Relaxed structures: BaC2

The crystal structure of BaC2 was changed from I4/mmm to C2/c or R-3m. The composition was held, and the atoms and the lattice relaxed within each structure's symmetry.

BaC2 (C2/c), relaxed in PBE (GPAW):
{"group": "C2/c", "cell": {"a": 7.652, "b": 4.739, "c": 8.354, "beta": 110.5}, "sites": [["Ba", "4e", 0, 0.1891, 0.75], ["C", "8f", 0.2413, 0.3449, 0.4446]]}

BaC2 (R-3m), relaxed in PBE (GPAW):
{"group": "R-3m", "cell": {"a": 5.226, "c": 7.442}, "sites": [["Ba", "3a", 0, 0, 0], ["C", "6c", 0, 0, 0.4149]]}
